Relaxed structures: Ta2NbMo3

Films of Ta2NbMo3 with (110) faces were cut to different thicknesses. Each has the bulk's composition, and bare surfaces. The in-plane lattice was held at the bulk's, and all atoms relaxed.

The (110) surface of Ta2NbMo3 (P4/mmm), 4.5 Å film, relaxed in r2SCAN:
12
Lattice="9.669 0 0 0 4.5464 0 0 0 15.2568" pbc="T T F"
Mo 1.611 0 6.578
Mo 4.834 0 6.55
Mo 8.058 0 6.578
Nb 0 2.273 6.552
Ta 3.229 2.273 6.584
Ta 6.44 2.273 6.584
Nb 0 0 8.704
Ta 3.229 0 8.672
Ta 6.44 0 8.672
Mo 1.611 2.273 8.679
Mo 4.834 2.273 8.706
Mo 8.058 2.273 8.679

The (110) surface of Ta2NbMo3 (P4/mmm), 4.5 Å film, relaxed in PBEsol:
12
Lattice="9.6112 0 0 0 4.5133 0 0 0 15.2568" pbc="T T F"
Mo 1.599 0 6.595
Mo 4.806 0 6.572
Mo 8.012 0 6.595
Nb 0 2.257 6.561
Ta 3.21 2.257 6.581
Ta 6.401 2.257 6.581
Nb 0 0 8.696
Ta 3.21 0 8.676
Ta 6.401 0 8.676
Mo 1.599 2.257 8.662
Mo 4.806 2.257 8.685
Mo 8.012 2.257 8.662

The (110) surface of Ta2NbMo3 (P4/mmm), 6.8 Å film, relaxed in r2SCAN:
18
Lattice="9.669 0 0 0 4.5464 0 0 0 17.5136" pbc="T T F"
Mo 1.616 0 6.527
Mo 4.834 0 6.503
Mo 8.053 0 6.527
Nb 0 2.273 6.508
Ta 3.229 2.273 6.544
Ta 6.44 2.273 6.544
Nb 0 0 8.757
Ta 3.225 0 8.757
Ta 6.444 0 8.757
Mo 1.607 2.273 8.757
Mo 4.834 2.273 8.757
Mo 8.062 2.273 8.757
Mo 1.616 0 10.987
Mo 4.834 0 11.011
Mo 8.053 0 10.987
Nb 0 2.273 11.005
Ta 3.229 2.273 10.969
Ta 6.44 2.273 10.969

The (110) surface of Ta2NbMo3 (P4/mmm), 6.8 Å film, relaxed in PBEsol:
18
Lattice="9.6112 0 0 0 4.5133 0 0 0 17.5136" pbc="T T F"
Mo 4.806 0 6.533
Nb 0 2.257 6.527
Mo 1.604 0 6.554
Mo 8.007 0 6.554
Ta 3.207 2.257 6.553
Ta 6.404 2.257 6.553
Nb 0 0 8.757
Ta 3.206 0 8.757
Ta 6.405 0 8.757
Mo 1.597 2.257 8.757
Mo 4.806 2.257 8.757
Mo 8.015 2.257 8.757
Mo 1.604 0 10.96
Mo 4.806 0 10.981
Mo 8.007 0 10.96
Nb 0 2.257 10.987
Ta 3.207 2.257 10.961
Ta 6.404 2.257 10.961

The (110) surface of Ta2NbMo3 (P4/mmm), 9.0 Å film, relaxed in r2SCAN:
24
Lattice="9.669 0 0 0 4.5464 0 0 0 19.7704" pbc="T T F"
Mo 1.613 0 6.522
Mo 4.834 0 6.501
Mo 8.056 0 6.522
Nb 0 2.273 6.535
Ta 3.228 2.273 6.581
Ta 6.441 2.273 6.581
Nb 0 0 8.733
Ta 3.226 0 8.737
Ta 6.443 0 8.737
Mo 1.605 2.273 8.738
Mo 4.834 2.273 8.744
Mo 8.064 2.273 8.738
Mo 1.605 0 11.033
Mo 4.834 0 11.026
Mo 8.064 0 11.033
Nb 0 2.273 11.037
Ta 3.226 2.273 11.033
Ta 6.443 2.273 11.033
Nb 0 0 13.235
Ta 3.228 0 13.189
Ta 6.441 0 13.189
Mo 1.613 2.273 13.248
Mo 8.056 2.273 13.248
Mo 4.834 2.273 13.269

The (110) surface of Ta2NbMo3 (P4/mmm), 9.0 Å film, relaxed in PBEsol:
24
Lattice="9.6112 0 0 0 4.5133 0 0 0 19.7704" pbc="T T F"
Mo 4.806 0 6.54
Mo 1.6 0 6.563
Mo 8.011 0 6.563
Nb 0 2.257 6.557
Ta 3.208 2.257 6.593
Ta 6.403 2.257 6.593
Nb 0 0 8.744
Ta 3.206 0 8.747
Ta 6.406 0 8.747
Mo 1.595 2.257 8.746
Mo 8.016 2.257 8.746
Mo 4.806 2.257 8.75
Mo 1.595 0 11.025
Mo 4.806 0 11.02
Mo 8.016 0 11.025
Nb 0 2.257 11.027
Ta 3.206 2.257 11.024
Ta 6.406 2.257 11.024
Nb 0 0 13.213
Ta 3.208 0 13.177
Ta 6.403 0 13.177
Mo 1.6 2.257 13.208
Mo 4.806 2.257 13.23
Mo 8.011 2.257 13.208
